Relaxed structures: Ti2WMoCo8

Hydrostatic pressure was applied to Ti2WMoCo8. The atoms and the lattice relaxed at each pressure.

Ti2WMoCo8 (P3m1), spin-polarized, relaxed in PBEsol:
{"group": "P3m1", "cell": {"a": 4.638, "c": 7.546}, "sites": [["Co", "1b", "1/3", "2/3", 0.5], ["Co", "1b", "1/3", "2/3", 0.9999], ["Co", "3d", 0.1638, 0.3276, 0.249], ["Co", "3d", 0.5029, 0.0057, 0.7512], ["Mo", "1a", 0, 0, 0.5597], ["Ti", "1a", 0, 0, 0.9293], ["Ti", "1c", "2/3", "1/3", 0.0694], ["W", "1c", "2/3", "1/3", 0.4411]]}

Ti2WMoCo8 (P3m1), at 1.5 GPa, spin-polarized, relaxed in PBEsol:
{"group": "P3m1", "cell": {"a": 4.629, "c": 7.53}, "sites": [["Co", "1b", "1/3", "2/3", 0.5], ["Co", "1b", "1/3", "2/3", 0.9999], ["Co", "3d", 0.1638, 0.3276, 0.2489], ["Co", "3d", 0.5029, 0.0057, 0.7513], ["Mo", "1a", 0, 0, 0.5602], ["Ti", "1a", 0, 0, 0.9297], ["Ti", "1c", "2/3", "1/3", 0.069], ["W", "1c", "2/3", "1/3", 0.4406]]}

Ti2WMoCo8 (P3m1), at 3 GPa, spin-polarized, relaxed in PBEsol:
{"group": "P3m1", "cell": {"a": 4.62, "c": 7.515}, "sites": [["Co", "1b", "1/3", "2/3", 0.5], ["Co", "1b", "1/3", "2/3", 0.9999], ["Co", "3d", 0.1638, 0.3276, 0.2489], ["Co", "3d", 0.5029, 0.0057, 0.7513], ["Mo", "1a", 0, 0, 0.5606], ["Ti", "1a", 0, 0, 0.9299], ["Ti", "1c", "2/3", "1/3", 0.0688], ["W", "1c", "2/3", "1/3", 0.4402]]}

Ti2WMoCo8 (P3m1), at 6 GPa, spin-polarized, relaxed in PBEsol:
{"group": "P3m1", "cell": {"a": 4.603, "c": 7.487}, "sites": [["Co", "1b", "1/3", "2/3", 0.5], ["Co", "1b", "1/3", "2/3", 0.9999], ["Co", "3d", 0.1638, 0.3277, 0.2488], ["Co", "3d", 0.5028, 0.0056, 0.7513], ["Mo", "1a", 0, 0, 0.5614], ["Ti", "1a", 0, 0, 0.9304], ["Ti", "1c", "2/3", "1/3", 0.0683], ["W", "1c", "2/3", "1/3", 0.4395]]}
